Computed properties of Ag8Ga3 (C2/m)

This crystal was derived from Ag8In3 (C2/m) by replacing In by Ga.

Structure relaxed by r2SCAN in the program VASP. Relaxed separately: PBEsol (VASP) and the machine-learned potential MACE-MPA-0.

Computing times, on virtual CPUs of a shared Intel Xeon server
Method | k-points | One run
r2SCAN (VASP) | 8×8×3 | 3.1 min on 6 CPUs
PBEsol (VASP) | 8×8×3 | 3.3 min on 2 CPUs
MACE-MPA-0 | n/a | under 1 s on 1 CPU
One run is the wall time to compute the 11-atom cell from scratch, at fixed geometry with those k-points, plus any analysis of its bands, orbitals and charges, which differs between methods.

The density of states is a broadened average over interpolated bands, and can be 20% or more from the value at the Fermi level itself.

Formation energy (eV/atom): r2SCAN gives 0.016, PBEsol gives −0.037, MACE-MPA-0 gives −0.027
Volume per atom (Å³): r2SCAN gives 16.92, PBEsol gives 16.37, MACE-MPA-0 gives 17.59
Bulk modulus (GPa): MACE-MPA-0 gives 71
Density of states within 0.4 eV of E_F (states/eV per atom): r2SCAN gives 0.28, PBEsol gives 0.28

It has no band gap in r2SCAN, and the states at the Fermi level are mainly Ag d, Ag p and Ga p.

At 0 K, MACE-MPA-0 finds no imaginary vibration in a supercell of 44 atoms.

The crystal is monoclinic (C2/m). Its primitive cell in extended XYZ format, in Å:
11
Lattice="4.6051 -1.9858 -0.0275 4.6051 1.9858 -0.0275 -2.9332 0 10.1942" pbc="T T T"
Ag 0.915 0 2.794
Ag 5.362 0 7.345
Ag -0.113 0 9.272
Ag 6.39 0 0.867
Ag 1.794 0 5.553
Ag 4.483 0 4.586
Ag 3.662 0 1.826
Ag 2.616 0 8.313
Ga 0 0 0
Ga -1.018 0 6.503
Ga 7.295 0 3.636